Monoclinic Lu2GaAlO6 from first principles

Lu2GaAlO6 was built from In2GaAlO6 (Cm; itself made from Al2O3 by substitution) by replacing In by Lu.

VASP relaxed the cell in LDA, with PBE PAW potentials (O, Al, Ga_d, Lu_3), a 520 eV cutoff, Gaussian smearing of 0.02 eV. That geometry also served for the hybrid HSE06@PBE (GPAW). A copy was also relaxed with the machine-learned potential MACE-MPA-0.

Computing times, on virtual CPUs of a shared server
Method | k-points | One run
LDA (VASP) | 8×4×8 | not given
LAK (VASP) | 8×4×8 | not given
HSE06@PBE (GPAW) | 5×3×5 | 18 min on 8 CPUs
MACE-MPA-0 | n/a | under 1 s on 1 CPU
One run is the wall time to compute the 10-atom cell from scratch, at fixed geometry with those k-points, plus any analysis of its bands, orbitals and charges, which differs between methods.

A machine-learned potential finds that this structure, once disturbed, distorts and gains at least 63 meV per atom. The HSE06@PBE k-mesh misses a band edge, which was reached by a step of 0.10 eV along the LDA bands. LDA (VASP): With the Lu_3 pseudopotential, Lu's bonds to O and F come out up to about 1% shorter than in all-electron runs with the same functional, and volumes up to 4% smaller. In LDA, the valence edge lies off the points of symmetry and was only roughly located, which at times puts the hole mass 10% or more off.

The crystal is monoclinic, C2/m (No. 12), with a = 11.265 Å, b = 3.120 Å, c = 5.987 Å, β = 92.9°. Its sites are O 4i (0.4906, 0, 0.300), 4i (0.8598, 0, 0.008), 4i (0.1607, 0, 0.516); Al 2c (0, 0, 1/2); Ga 2b (0, 1/2, 0); Lu 4i (0.2870, 0, 0.257). Lu has 7 O at 2.13 to 2.34 Å; Al has 6 O at 1.81 to 1.97 Å; Ga has 6 O at 1.80 to 2.22 Å.

Property | Method and value
Band gap (eV) | LDA gives 3.81, HSE06@PBE gives 5.76
Formation energy (eV/atom) | LDA gives −3.402, MACE-MPA-0 gives −3.092
Volume per atom (Å³) | LDA gives 10.51, MACE-MPA-0 gives 11.20
Bulk modulus (GPa) | MACE-MPA-0 gives 177
Harmonic-mean electron mass (m_e) | LDA gives 0.396
Harmonic-mean hole mass (m_e) | LDA gives 2.12

In LDA the gap is indirect; the valence edge is mainly O p.

At 0 K, LDA finds it unstable, with imaginary vibration at the zone centre (down to 134i cm⁻¹).